Relaxed structures: MgO

Biaxial strain was applied to MgO in the (001) plane. Positive strain is tensile. The atoms and the rest of the lattice relaxed, so that the only stress is the imposed one.

MgO (Fm-3m), +1% biaxial strain in the (001) plane, relaxed in PBEsol (VASP):
{"group": "I4/mmm", "cell": {"a": 3.007, "c": 4.185}, "sites": [["Mg", "2a", 0, 0, 0], ["O", "2b", 0, 0, 0.5]]}

MgO (Fm-3m), +2% biaxial strain in the (001) plane, relaxed in PBEsol (VASP):
{"group": "I4/mmm", "cell": {"a": 3.036, "c": 4.161}, "sites": [["Mg", "2a", 0, 0, 0], ["O", "2b", 0, 0, 0.5]]}

MgO (Fm-3m), +3% biaxial strain in the (001) plane, relaxed in PBEsol (VASP):
{"group": "I4/mmm", "cell": {"a": 3.066, "c": 4.139}, "sites": [["Mg", "2a", 0, 0, 0], ["O", "2b", 0, 0, 0.5]]}

MgO (Fm-3m), +3% biaxial strain in the (001) plane, other dimensions held, relaxed in PBEsol (VASP):
{"group": "I4/mmm", "cell": {"a": 3.066, "c": 4.21}, "sites": [["Mg", "2a", 0, 0, 0], ["O", "2b", 0, 0, 0.5]]}
